Orthorhombic W6CoPtNi4 from first principles

This crystal was modelled from Fe6CoPtNi4 (Amm2; itself made from NiFe by substitution) by replacing Fe by W.

Structure relaxed by PBEsol in a DFT program. Also run on that structure: the hybrid HSE06. Relaxed separately: the machine-learned potential PET-OMat-S and r2SCAN.

Computing times, on virtual CPUs of a shared AMD EPYC server
Method | k-points | One run
PBEsol | 11×6×6 | 2.1 min on 1 CPU
r2SCAN | 11×6×6 | 2 min on 1 CPU
HSE06 | 10×6×6 | 2 min on 12 CPUs
PET-OMat-S | n/a | under 1 s on 1 CPU
PBEsol+DMFT (w2dynamics) | 14×8×8 | not given
One run is the wall time to compute the 12-atom cell from scratch, at fixed geometry with those k-points, plus any analysis of its bands, orbitals and charges, which differs between methods. DMFT's k-points and times are for primitive cells, which can have fewer atoms, and one run covers its bands and all the iterations of its loop.

The properties listed below are for a state with no moment on Co or Ni. HSE06 tends to make a metal's bands too wide and its moments too large, so a GGA is often nearer to measurement. The density of states is a broadened average over interpolated bands, and can be 20% or more from the value at the Fermi level itself.

Orthorhombic, Amm2 (No. 38), with a = 2.651 Å, b = 5.291 Å, c = 22.753 Å
W 4d (0, 0.254, 0.2555), 4d (0, 0.249, 0.4162), 4d (0, 0.256, 0.0784)
Co 2b (1/2, 0, 0.3349)
Ni 2b (1/2, 0, 0.8357), 2b (1/2, 0, 0.9980), 2b (1/2, 0, 0.4970), 2b (1/2, 0, 0.6671)
Pt 2b (1/2, 0, 0.1670)

Method | Formation energy (eV/atom) | Volume per atom (Å³) | Bulk modulus (GPa) | Density of states within 0.4 eV of E_F (states/eV per atom)
PBEsol | −0.011 | 13.29 | n/a | 0.79
HSE06 | n/a | n/a | n/a | 0.52
PET-OMat-S | 0.029 | 13.75 | 253 | n/a
r2SCAN | 0.073 | 13.44 | n/a | 0.75

It has no band gap in PBEsol, and the states at the Fermi level are mainly W d and Ni d. It has none in HSE06 either. The force field EAM has no result, as it relaxes the crystal to another structure. Dynamical mean-field theory (PBEsol+DMFT in w2dynamics; U = 7.3 eV and J = 0.88 eV on Co d; U = 8.5 eV and J = 0.93 eV on Ni d) describes the paramagnet at 600 K. Such results depend on U and J. The paramagnet is a Fermi liquid. It has a mass enhancement of 1.2 and no large unscreened d moment.

At 0 K, PET-OMat-S finds no imaginary vibration at the zone centre.